Tetragonal Li2O8IBr from first principles

This crystal was derived from CsO4Br (I41/amd) by replacing 50% of the Br by I in an ordered pattern, then replacing Cs by Li.

We optimised the atoms and lattice with plane-wave r2SCAN in VASP, keeping the symmetry. For comparison we relaxed it with the hybrid HSE06 (VASP).

Computing times, on virtual CPUs of a shared Intel Xeon server
Method | k-points | One run
r2SCAN (VASP) | 5×5×5 | 4.6 min on 1 CPU
TPSS (VASP) | 5×5×5 | 23 min on 1 CPU
M11-L (VASP) | 5×5×5 | 28 min on 1 CPU
HSE06 (VASP) | 3×3×3 | 5.9 min on 8 CPUs
DD-r2SCANH (VASP) | 3×3×3 | 4.4 min on 8 CPUs
One run is the wall time to compute the 12-atom cell from scratch, at fixed geometry with those k-points, plus any analysis of its bands, orbitals and charges, which differs between methods. One run of DD-r2SCANH (VASP) leaves out the run for its permittivity. Semilocal runs correct the energies, forces and stresses of HSE06 (VASP) for a coarse k-mesh, and a single run's time leaves them out.

The cell's proportions changed by 67% as it relaxed. A machine-learned potential finds that this structure, once disturbed, distorts and gains at least 79 meV per atom. Spin-orbit coupling is left out of the properties listed below, though the crystal holds I. The formation energy's elemental references include the Br2 molecule and the I2 molecule. The HSE06 k-mesh is coarse, which can put its gap about 0.05 eV off.

Band gap (eV): r2SCAN gives 3.09, HSE06 gives 4.59
Formation energy (eV/atom): r2SCAN gives −0.488, HSE06 gives −0.363
Volume per atom (Å³): r2SCAN gives 13.42, HSE06 gives 13.79

In r2SCAN the gap is direct; the valence edge is mainly O p; the conduction edge is mainly O p. The hybrid DD-r2SCANH in the program VASP disagrees on the band gap, giving 6.66 eV. Local-orbital LDA in the program SIESTA has no result, as it relaxes the crystal to another structure. The machine-learned potential MACE-MPA-0+D3(BJ) has no result, as it relaxes the crystal to another structure.

At 0 K, PBEsol in the program VASP finds almost no stiffness against one strain.

The crystal is tetragonal (I-4m2). Its primitive cell in extended XYZ format, in Å:
12
Lattice="0 -6.0651 0 -6.0651 0 0 3.0325 -3.0325 -4.3764" pbc="T T T"
O 0 -1.442 -1.016
O -3.033 -4.739 -1.252
O -1.706 -6.065 -3.125
O 1.59 -3.033 -3.361
O 0 -4.623 -1.016
O -3.033 -1.326 -1.252
O 1.706 -6.065 -3.125
O -1.59 -3.033 -3.361
I 0 0 0
Br -3.033 -6.065 -2.188
Li 0 -3.033 -2.188
Li -3.033 -3.033 0